Ag2HgSnS3Te (Cm)

The starting structure is a calculated one from the Open Quantum Materials Database.

Our DFT code relaxed the cell in HSE06, with our DFT code's soft PAW datasets, plane waves to 420 eV, Gaussian smearing of 0.02 eV. That geometry also served for r2SCAN+D3(BJ)-ATM+SOC (our DFT code). A copy was also relaxed with r2SCAN (our DFT code).

Computing times, on virtual CPUs of a shared AMD EPYC server
Method | k-points | One run
HSE06 (our DFT code) | 5×5×4 | 94 s on 4 CPUs
HSE06 (VASP) | 3×3×2 | not given
r2SCAN (our DFT code) | 5×5×4 | 98 s on 1 CPU
r2SCAN+D3(BJ)-ATM+SOC (our DFT code) | 5×5×4 | 2.6 min on 2 CPUs
HISS (our DFT code) | 3×3×2 | 1.9 min on 1 CPU
One run is the wall time to compute the 8-atom cell from scratch, at fixed geometry with those k-points, plus any analysis of its bands, orbitals and charges, which differs between methods. Semilocal runs correct the energies, forces and stresses of HSE06 (VASP) and HISS (our DFT code) for a coarse k-mesh, and a single run's time leaves them out.

The formation energy's elemental references include the S8 molecule.

The crystal is monoclinic (Cm). Its primitive cell in POSCAR format:
Ag2HgSnS3Te
1.0
4.2498 -4.1271 0.0043
4.2498 4.1271 0.0043
-4.1785 0 6.1324
S Ag Sn Te Hg
3 2 1 1 1
Direct
0.1452 0.1452 0.3014
0.3727 0.8985 0.7696
0.8985 0.3727 0.7696
0.7794 0.216 0.0009
0.216 0.7794 0.0009
0.0309 0.0309 0.5349
0.6418 0.6418 0.2564
0.513 0.513 0.5267

Ag has 3 S at 2.57 to 2.58 and 1 Te at 2.81 Å; Sn has 3 S at 2.42 to 2.43 and 1 Te at 2.74 Å; Hg has 3 S at 2.59 to 2.63 and 1 Te at 2.77 Å.

Band gap (eV): HSE06 gives 0.69, r2SCAN gives 0.12, r2SCAN+D3(BJ)-ATM+SOC gives 0.15
Formation energy (eV/atom): HSE06 gives −0.289, r2SCAN gives −0.276
Volume per atom (Å³): HSE06 gives 26.91, r2SCAN gives 26.65

In HSE06 the gap is direct; the valence edge is mainly Te p, S p and Ag d. The hybrid HISS in our DFT code disagrees on the band gap, giving 1.07 eV.

At 0 K, PBEsol in our DFT code finds no imaginary vibration at the zone centre.